Relaxed structures: CdHg2Se3

Films of CdHg2Se3 with (010) faces were cut to different thicknesses. Each has the bulk's composition, and bare surfaces. Indices refer to the conventional cell of the ordered crystal (Cc). On the cubic axes of the simpler crystal in which Cd and Hg aren't told apart, (010) is of the type {110}. The in-plane lattice was held at the bulk's, and all atoms relaxed.

The (010) surface of CdHg2Se3 (Cc), 6.5 Å film, relaxed in r2SCAN:
12
Lattice="7.5578 -0.0005 0 -2.5216 7.1183 0 0 0 17.3561" pbc="T T F"
Se 0.023 2.687 6.319
Se 2.515 6.209 6.319
Hg 7.325 0.169 6.944
Cd 2.338 3.692 6.965
Se 3.933 2.568 8.692
Hg -0.995 3.38 8.678
Se -1.106 6.127 8.665
Hg 1.523 6.939 8.678
Cd 7.377 0.133 10.391
Hg 2.285 3.728 10.412
Se -0.003 2.65 11.038
Se 2.542 6.245 11.037

The (010) surface of CdHg2Se3 (Cc), 6.5 Å film, relaxed in PBEsol:
12
Lattice="7.495 -0.0003 0 -2.5004 7.06 0 0 0 17.3561" pbc="T T F"
Se 0.023 2.666 6.335
Se 2.494 6.159 6.334
Hg 7.265 0.168 6.965
Cd 2.314 3.665 6.997
Se 3.911 2.54 8.697
Hg -0.992 3.355 8.678
Se -1.087 6.07 8.659
Hg 1.505 6.885 8.678
Cd 7.312 0.135 10.359
Hg 2.268 3.698 10.391
Se -0.004 2.629 11.022
Se 2.52 6.195 11.022

The (010) surface of CdHg2Se3 (Cc), 13.0 Å film, relaxed in r2SCAN:
24
Lattice="7.5578 -0.0005 0 -2.5216 7.1183 0 0 0 23.8426" pbc="T T F"
Se 0.081 2.643 6.241
Se 2.564 6.177 6.271
Hg 7.301 0.187 7.083
Cd 2.271 3.737 7.15
Hg 6.296 3.522 8.296
Hg 3.838 0.001 8.362
Se -1.167 6.164 8.79
Se 3.863 2.619 8.855
Se 0.084 2.609 10.648
Se 2.586 6.205 10.723
Cd -2.472 7.08 10.996
Hg 2.514 3.584 11.184
Hg -1.265 3.584 12.659
Cd 1.307 7.08 12.847
Se -1.193 6.205 13.12
Se 3.863 2.609 13.194
Se 0.084 2.619 14.988
Se 2.612 6.164 15.053
Hg 0.059 0.001 15.48
Hg 2.517 3.522 15.546
Cd 6.05 3.736 16.693
Hg 3.523 0.188 16.76
Se 3.86 2.642 17.601
Se -1.215 6.177 17.571

The (010) surface of CdHg2Se3 (Cc), 13.0 Å film, relaxed in PBEsol:
24
Lattice="7.495 -0.0003 0 -2.5004 7.06 0 0 0 23.8426" pbc="T T F"
Se 0.057 2.638 6.289
Se 2.522 6.141 6.309
Hg 7.227 0.195 7.103
Cd 2.249 3.709 7.155
Hg -1.201 3.489 8.402
Hg 1.319 7.026 8.442
Se 3.838 2.592 8.839
Se -1.166 6.123 8.802
Se 0.064 2.598 10.698
Se 2.555 6.158 10.748
Cd -2.455 7.025 10.977
Hg 2.523 3.529 11.075
Hg -1.225 3.529 12.768
Cd 1.292 7.025 12.866
Se 3.812 2.598 13.145
Se -1.193 6.158 13.095
Se 0.09 2.592 15.003
Se 2.582 6.123 15.04
Hg 2.547 3.489 15.441
Hg -2.428 7.026 15.401
Hg 3.48 0.195 16.739
Cd 5.997 3.709 16.687
Se -1.225 6.142 17.533
Se 3.805 2.638 17.554

The (010) surface of CdHg2Se3 (Cc), 19.5 Å film, relaxed in r2SCAN:
36
Lattice="7.5578 -0.0005 0 -2.5216 7.1183 0 0 0 30.329" pbc="T T F"
Se 0.02 2.686 6.224
Se 2.51 6.218 6.24
Hg 7.262 0.216 7.006
Cd 2.247 3.756 7.049
Hg -1.211 3.523 8.385
Hg 1.331 7.083 8.419
Se 3.847 2.63 8.738
Se -1.197 6.193 8.709
Se 0.024 2.641 10.716
Se 2.546 6.235 10.758
Cd -2.498 7.098 10.876
Hg 2.517 3.574 10.961
Hg -1.183 3.515 12.917
Se 3.844 2.62 13.034
Se -1.197 6.199 12.985
Cd 1.309 7.078 12.951
Hg -2.495 7.105 15.141
Se 0.023 2.659 15.172
Hg 2.545 3.546 15.188
Se 2.542 6.218 15.157
Se 3.843 2.639 17.344
Se -1.196 6.179 17.295
Cd -1.209 3.519 17.378
Hg 1.335 7.074 17.412
Hg -0.001 0.015 19.368
Cd 2.542 3.539 19.452
Se 0.028 2.676 19.571
Se 2.542 6.2 19.613
Se 3.842 2.633 21.62
Se -1.193 6.189 21.591
Hg -1.187 3.525 21.91
Hg 1.308 7.082 21.944
Cd 7.286 0.197 23.28
Hg 2.223 3.775 23.323
Se -0.008 2.659 24.089
Se 2.538 6.245 24.105

The (010) surface of CdHg2Se3 (Cc), 19.5 Å film, relaxed in PBEsol:
36
Lattice="7.495 -0.0003 0 -2.5004 7.06 0 0 0 30.329" pbc="T T F"
Se 0.014 2.669 6.297
Se 2.483 6.17 6.311
Hg 7.2 0.215 7.069
Cd 2.228 3.726 7.113
Hg -1.179 3.489 8.47
Hg 1.324 7.012 8.495
Se 3.826 2.601 8.782
Se -1.186 6.14 8.76
Se 0.022 2.623 10.766
Se 2.526 6.18 10.796
Cd -2.477 7.043 10.905
Hg 2.506 3.534 10.957
Se 3.803 2.603 13.043
Hg -1.188 3.494 12.951
Se -1.19 6.153 13.004
Cd 1.296 7.024 12.97
Hg -2.475 7.05 15.146
Se 0.023 2.64 15.173
Hg 2.523 3.52 15.183
Se 2.52 6.17 15.156
Se 3.807 2.622 17.325
Se -1.195 6.133 17.286
Cd -1.201 3.495 17.359
Hg 1.309 7.024 17.378
Hg 0.009 0.004 19.372
Cd 2.521 3.513 19.424
Se 0.028 2.65 19.533
Se 2.519 6.153 19.563
Se -1.172 6.131 21.547
Se 3.812 2.61 21.569
Hg -1.173 3.482 21.834
Hg 1.318 7.019 21.859
Cd 7.226 0.196 23.216
Hg 2.202 3.745 23.26
Se -0.015 2.641 24.018
Se 2.512 6.199 24.032
